Crystal record: Cu2In5Sn (P4mm)

The starting structure is that of In (I4/mmm), with 1/4 of the In replaced by Cu and 1/8 of the In replaced by Sn in one ordered arrangement.

How was it computed?
The geometry is from r2SCAN (VASP, 500 eV cutoff) under symmetry constraints. Values from PBEsol (GPAW), the machine-learned potential PET-MAD-S 1.6 and BLYP (VASP) follow a separate relaxation.

Computing times, on virtual CPUs of a shared Intel Xeon server
Method | k-points | One run
r2SCAN (VASP) | 11×11×2 | not given
r2SCAN (GPAW) | 11×11×2 | 2.9 min on 8 CPUs
PBEsol (GPAW) | 11×11×2 | 95 s on 6 CPUs
BLYP (VASP) | 11×11×2 | not given
revTPSS (VASP) | 11×11×2 | not given
PET-MAD-S 1.6 | n/a | under 1 s on 1 CPU
One run is the wall time to compute the 8-atom cell from scratch, at fixed geometry with those k-points, plus any analysis of its bands, orbitals and charges, which differs between methods.

A machine-learned potential finds that this structure, once disturbed, distorts and gains at least 7 meV per atom. The density of states is a broadened average over interpolated bands, and can be 20% or more from the value at the Fermi level itself. The k-mesh alone can make changes of about 3% in the density of states, so its trend here is hardly resolved.

Where are the atoms?
The crystal is tetragonal (P4mm). Its primitive cell in fractional coordinates:
a, b, c = 3.156, 3.156, 17.658 Å; α, β, γ = 90°, 90°, 90°
Cu 0.5 0.5 0.1273
Cu 0.5 0.5 0.6244
In 0 0 0.2253
In 0.5 0.5 0.3756
In 0 0 0.5263
In 0 0 0.7218
In 0.5 0.5 0.8714
Sn 0 0 0.028

What does the calculation predict?
Property | Method and value
Formation energy (eV/atom) | r2SCAN gives 0.079, PBEsol gives 0.045, PET-MAD-S 1.6 gives 0.078, BLYP gives 0.095
Volume per atom (Å³) | r2SCAN gives 21.99, PBEsol gives 21.21, PET-MAD-S 1.6 gives 21.72, BLYP gives 25.94
Density of states within 0.4 eV of E_F (states/eV per atom) | r2SCAN gives 0.36, PBEsol gives 0.37, BLYP gives 0.46

It has no band gap in r2SCAN.

What is known of its stability?
At 0 K, PET-MAD-S 1.6 finds it unstable, with imaginary vibration at the zone centre (down to 29i cm⁻¹). In r2SCAN it is unstable against its elements.